Relaxed structures: Sb3Se2

In Sb3Se2, every Sb atom was replaced by As or Nb. Each began in the structure of Sb3Se2, and the atoms and the lattice relaxed within its symmetry.

Sb3Se2 (R-3m), relaxed in PBEsol (our DFT code):
{"group": "R-3m", "cell": {"a": 4.059, "c": 28.303}, "sites": [["Sb", "3a", 0, 0, 0], ["Sb", "6c", 0, 0, 0.196], ["Se", "6c", 0, 0, 0.3918]]}

Sb3Se2 (R-3m), relaxed in BEEF-vdW (VASP):
{"group": "R-3m", "cell": {"a": 4.161, "c": 29.602}, "sites": [["Sb", "3a", 0, 0, 0], ["Sb", "6c", 0, 0, 0.1943], ["Se", "6c", 0, 0, 0.3893]]}

As3Se2 (R-3m), relaxed in PBEsol (our DFT code):
{"group": "R-3m", "cell": {"a": 3.68, "c": 27.346}, "sites": [["As", "3a", 0, 0, 0], ["As", "6c", 0, 0, 0.1913], ["Se", "6c", 0, 0, 0.3916]]}

As3Se2 (R-3m), relaxed in BEEF-vdW (VASP):
{"group": "R-3m", "cell": {"a": 3.737, "c": 29.796}, "sites": [["As", "3a", 0, 0, 0], ["As", "6c", 0, 0, 0.1893], ["Se", "6c", 0, 0, 0.3871]]}

As3Se2 (R-3m), relaxed in r2SCAN (VASP) (doubtful: it relaxed to a cell whose proportions differ from the given one's by over 8%):
{"group": "R-3m", "cell": {"a": 3.66, "c": 30.438}, "sites": [["As", "3a", 0, 0, 0], ["As", "6c", 0, 0, 0.1886], ["Se", "6c", 0, 0, 0.385]]}

As3Se2 (R-3m), relaxed in HSE06 (our DFT code) (doubtful: it relaxed to a cell whose proportions differ from the given one's by over 8%):
{"group": "R-3m", "cell": {"a": 3.639, "c": 30.145}, "sites": [["As", "3a", 0, 0, 0], ["As", "6c", 0, 0, 0.1888], ["Se", "6c", 0, 0, 0.3853]]}

Nb3Se2 (R-3m), unstable to distortion according to a learned potential, relaxed in LDA (Quantum ESPRESSO):
{"group": "R-3m", "cell": {"a": 3.278, "c": 28.596}, "sites": [["Nb", "3a", 0, 0, 0], ["Nb", "6c", 0, 0, 0.1994], ["Se", "6c", 0, 0, 0.3972]]}

Nb3Se2 (R-3m), unstable to distortion according to a learned potential, relaxed in BEEF-vdW (VASP):
{"group": "R-3m", "cell": {"a": 3.353, "c": 29.339}, "sites": [["Nb", "3a", 0, 0, 0], ["Nb", "6c", 0, 0, 0.1989], ["Se", "6c", 0, 0, 0.3965]]}

Nb3Se2 (R-3m), unstable to distortion according to a learned potential, relaxed in r2SCAN (VASP):
{"group": "R-3m", "cell": {"a": 3.362, "c": 28.834}, "sites": [["Nb", "3a", 0, 0, 0], ["Nb", "6c", 0, 0, 0.1992], ["Se", "6c", 0, 0, 0.3965]]}

Nb3Se2 (R-3m), unstable to distortion according to a learned potential, relaxed in HSE06 (our DFT code):
{"group": "R-3m", "cell": {"a": 3.337, "c": 28.747}, "sites": [["Nb", "3a", 0, 0, 0], ["Nb", "6c", 0, 0, 0.1991], ["Se", "6c", 0, 0, 0.3965]]}
